Relaxed structures: AgCuAl2

A uniaxial stress strained AgCuAl2 along [001]. Positive strain is tensile. Indices refer to the conventional cell of the ordered crystal (Cm). The atoms and the rest of the lattice relaxed, so that the only stress is the imposed one.

AgCuAl2 (Cm), -0.8% uniaxial strain along [001], relaxed in PBE (VASP):
{"group": "Cm", "cell": {"a": 9.078, "b": 3.032, "c": 4.545, "beta": 100.86}, "sites": [["Ag", "2a", 0.2507, 0.5, 0.2377], ["Al", "2a", 0.2453, 0, 0.7229], ["Al", "2a", 0.4991, 0.5, 0.0099], ["Cu", "2a", 0.0049, 0.5, 0.5295]]}

AgCuAl2 (Cm), +0.8% uniaxial strain along [001], relaxed in PBE (VASP):
{"group": "Cm", "cell": {"a": 9.053, "b": 3.0, "c": 4.619, "beta": 100.38}, "sites": [["Ag", "2a", 0.2507, 0.5, 0.2389], ["Al", "2a", 0.2455, 0, 0.7232], ["Al", "2a", 0.4989, 0.5, 0.0086], ["Cu", "2a", 0.0049, 0.5, 0.5293]]}

AgCuAl2 (Cm), +1.6% uniaxial strain along [001], relaxed in PBE (VASP):
{"group": "Cm", "cell": {"a": 9.044, "b": 2.979, "c": 4.655, "beta": 100.08}, "sites": [["Ag", "2a", 0.2507, 0.5, 0.2394], ["Al", "2a", 0.2457, 0, 0.7234], ["Al", "2a", 0.4988, 0.5, 0.0079], ["Cu", "2a", 0.0048, 0.5, 0.5292]]}

AgCuAl2 (Cm), +1.6% uniaxial strain along [001], other dimensions held, relaxed in PBE (VASP):
{"group": "Cm", "cell": {"a": 9.067, "b": 3.019, "c": 4.655, "beta": 100.82}, "sites": [["Ag", "2a", 0.2509, 0.5, 0.2389], ["Al", "2a", 0.2451, 0, 0.7222], ["Al", "2a", 0.4989, 0.5, 0.0085], ["Cu", "2a", 0.005, 0.5, 0.5305]]}
